Relaxed structures: BaY2S3

Films of BaY2S3 with (10-10) faces were cut to different thicknesses. Each has the bulk's composition, and bare surfaces. Indices refer to the conventional cell of the ordered crystal (P-3m1). The in-plane lattice was held at the bulk's, and all atoms relaxed.

The (10-10) surface of BaY2S3 (P-3m1), 3.4 Å film, relaxed in r2SCAN:
6
Lattice="4.0308 0 0 0 10.314 0 0 0 15.2973" pbc="T T F"
S 0 1.912 6.507
Y 0 6.795 6.978
Ba 2.015 0 7.649
S 2.015 5.157 7.649
Y 0 3.519 8.319
S 0 8.402 8.791

The (10-10) surface of BaY2S3 (P-3m1), 3.4 Å film, relaxed in PBEsol:
6
Lattice="3.9771 0 0 0 10.1781 0 0 0 15.2973" pbc="T T F"
S 0 1.889 6.495
Y 0 6.709 6.98
Ba 1.989 0 7.649
S 1.989 5.089 7.649
Y 0 3.47 8.317
S 0 8.289 8.802

The (10-10) surface of BaY2S3 (P-3m1), 6.9 Å film, relaxed in r2SCAN:
12
Lattice="4.0308 0 0 0 10.314 0 0 0 18.7433" pbc="T T F"
S 0 2.117 6.496
Y 0 6.727 6.722
Ba 2.015 0.081 7.112
S 2.015 5.224 7.763
Y 0 3.458 8.633
S 0 8.351 8.81
S 2.015 1.963 9.934
Y 2.015 6.856 10.11
S 0 5.09 10.981
Ba 0 10.233 11.631
Y 2.015 3.587 12.021
S 2.015 8.197 12.247

The (10-10) surface of BaY2S3 (P-3m1), 6.9 Å film, relaxed in PBEsol:
12
Lattice="3.9771 0 0 0 10.1781 0 0 0 18.7433" pbc="T T F"
S 0 2.116 6.523
Y 0 6.639 6.798
Ba 1.989 0.132 7.221
S 1.989 5.15 7.749
Y 0 3.436 8.672
S 0 8.27 8.832
S 1.989 1.908 9.911
Y 1.989 6.743 10.072
S 0 5.028 10.995
Ba 0 10.046 11.522
Y 1.989 3.539 11.946
S 1.989 8.062 12.221

The (10-10) surface of BaY2S3 (P-3m1), 10.3 Å film, relaxed in r2SCAN:
18
Lattice="4.0308 0 0 0 10.314 0 0 0 22.1892" pbc="T T F"
S 0 2.201 6.503
Y 0 6.641 6.678
Ba 2.015 0.16 7.039
S 2.015 5.204 7.747
Y 0 3.521 8.701
S 0 8.29 8.751
S 2.015 1.986 9.861
Y 2.015 6.775 9.997
Ba 0 0 11.095
S 0 5.157 11.095
Y 2.015 3.539 12.192
S 2.015 8.328 12.329
S 0 2.024 13.438
Y 0 6.793 13.488
S 2.015 5.11 14.442
Ba 2.015 10.154 15.15
Y 0 3.673 15.512
S 0 8.113 15.686

The (10-10) surface of BaY2S3 (P-3m1), 10.3 Å film, relaxed in PBEsol:
18
Lattice="3.9771 0 0 0 10.1781 0 0 0 22.1892" pbc="T T F"
S 0 2.211 6.556
Y 0 6.543 6.774
Ba 1.989 0.215 7.152
S 1.989 5.125 7.772
Y 0 3.496 8.777
S 0 8.2 8.78
S 1.989 1.941 9.869
Y 1.989 6.68 10.019
Ba 0 0 11.095
S 0 5.089 11.095
Y 1.989 3.498 12.17
S 1.989 8.237 12.321
S 0 1.978 13.409
Y 0 6.682 13.412
S 1.989 5.053 14.418
Ba 1.989 9.963 15.037
Y 0 3.635 15.416
S 0 7.968 15.633

The (10-10) surface of BaY2S3 (P-3m1), 13.8 Å film, relaxed in r2SCAN:
24
Lattice="4.0308 0 0 0 10.314 0 0 0 25.6352" pbc="T T F"
S 0 2.135 6.509
Y 0 6.605 6.642
Ba 2.015 0.084 6.989
S 2.015 5.171 7.725
Y 0 3.494 8.673
S 0 8.264 8.701
S 2.015 2.026 9.886
Y 2.015 6.752 9.987
Ba 0 10.305 10.998
S 0 5.14 11.062
Y 2.015 3.605 12.265
S 2.015 8.284 12.279
S 0 2.03 13.356
Y 0 6.709 13.371
Ba 2.015 0.009 14.638
S 2.015 5.175 14.573
Y 0 3.562 15.648
S 0 8.288 15.749
S 2.015 2.05 16.934
Y 2.015 6.82 16.962
S 0 5.143 17.91
Ba 0 10.23 18.646
Y 2.015 3.709 18.993
S 2.015 8.179 19.127

The (10-10) surface of BaY2S3 (P-3m1), 13.8 Å film, relaxed in PBEsol:
24
Lattice="3.9771 0 0 0 10.1781 0 0 0 25.6352" pbc="T T F"
S 0 2.147 6.586
Y 0 6.523 6.752
Ba 1.989 0.141 7.149
S 1.989 5.102 7.766
Y 0 3.48 8.761
S 0 8.182 8.756
S 1.989 1.985 9.916
Y 1.989 6.668 10.013
Ba 0 10.164 11.033
S 0 5.079 11.097
Y 1.989 3.551 12.264
S 1.989 8.181 12.29
S 0 1.998 13.345
Y 0 6.627 13.371
S 1.989 5.099 14.538
Ba 1.989 0.014 14.602
Y 0 3.51 15.622
S 0 8.193 15.719
S 1.989 1.996 16.879
Y 1.989 6.698 16.874
S 0 5.076 17.869
Ba 0 10.038 18.486
Y 1.989 3.655 18.883
S 1.989 8.031 19.049
